Crystal record: CsMgFeF6 (Imma)

The starting structure is Materials Project mp-1225928.

Method
VASP relaxed the atoms and the lattice in PBE+U, with PBE PAW potentials (F, Mg, Fe_pv, Cs_sv), a 520 eV cutoff, Gaussian smearing of 0.05 eV, U = 5.3 eV on Fe d and 4×4×4 k-points along the computed cell's own vectors. r2SCAN was run once at that geometry, with no U, from the same starting spins. The spins are collinear and spin–orbit coupling is left out, so no moment has an orbital part. An atom's moment is the part within a sphere round it, so the atoms' moments needn't add up to the cell's. In a test, such moments on V to Ni lay typically 0.2 to 0.4 μB from measured ordered moments. In a test, a search of spin orders like the one below ended with antiparallel spins for three in four known antiferromagnets, and with parallel ones for seven in eight ferromagnets.

Computing times, on virtual CPUs of a shared server
Method | k-points | Work | Runs | Total CPU time
PBE+U (VASP) | 4×4×4 | 1 cell of 18 atoms, relaxed | 5 | 2.4 h
r2SCAN (VASP) | 4×4×4 | 1 cell of 18 atoms, fixed geometry | 1 | 76 min
A total includes any relaxation, mostly from another method's geometry, and further runs for band edges, spin states, other properties or references, whose cells and meshes can differ.

The PBE+U formation energy is against the pure elements, each relaxed by the same method but with no U on Fe. It includes the fitted corrections of Wang et al. (2021) that the Materials Project uses: −0.462 eV for each F and −2.256 eV for each Fe. In a test on known compounds, such values lay typically 0.05 eV per atom from measured enthalpies, and over 0.18 in one case of ten. It doesn't show whether the crystal is stable against other compounds.

Structure
The crystal is orthorhombic (Imma). Its 18-atom cell in extended XYZ format, in Å:
18
Lattice="-3.679 3.7456 5.2536 3.679 -3.7456 5.2536 3.679 3.7456 -5.2536" pbc="T T T"
F 0 1.873 0.688
F 0 1.873 7.186
F 2.288 -0.419 3.971
F -2.288 4.164 3.971
F 1.391 3.327 -1.282
F 2.288 4.164 3.971
F 3.679 1.873 4.565
F 3.679 1.873 -1.932
F 1.391 4.164 1.282
F 5.967 -0.419 1.282
F 2.288 0.419 6.536
F 1.391 -0.419 1.282
Mg 1.839 1.873 -2.627
Mg 1.839 -1.873 2.627
Fe 0 0 0
Fe 0 3.746 0
Cs 3.679 1.873 1.179
Cs 0 1.873 4.075

Spin moments in μB, in the same order of atoms:
PBE+U: 0.00 0.00 −0.08 0.08 −0.08 0.08 0.00 0.00 −0.08 0.08 −0.08 0.08 0.00 0.00 4.43 −4.43 0.00 0.00
r2SCAN: 0.00 0.00 −0.10 0.10 −0.10 0.10 0.00 0.00 −0.10 0.10 −0.10 0.10 0.00 0.00 4.28 −4.28 0.00 0.00

Results
Property | Method and value
Net spin moment of the 18-atom cell | PBE+U gives 0.00 μB, r2SCAN gives 0.00 μB
Formation energy | PBE+U gives −3.216 eV/atom
Volume | PBE+U gives 16.09 Å³ per atom

In PBE+U the state given has antiparallel spins that cancel, and a gap at the computed k-points. Its spins started with sizes of 5 μB on Fe. The crystal was first relaxed from a start with parallel spins, and one other pattern of signs was then tried at that geometry. That lay 26 meV per atom of Fe below the first state, so it was relaxed in its turn and is the one given. The first had parallel spins, with a net moment of 10.00 μB for this cell. An order that wasn't tried may lie lower. The relaxation kept the symmetry of the atoms and their starting spins. Any distortions of under 0.02 Å were then averaged out.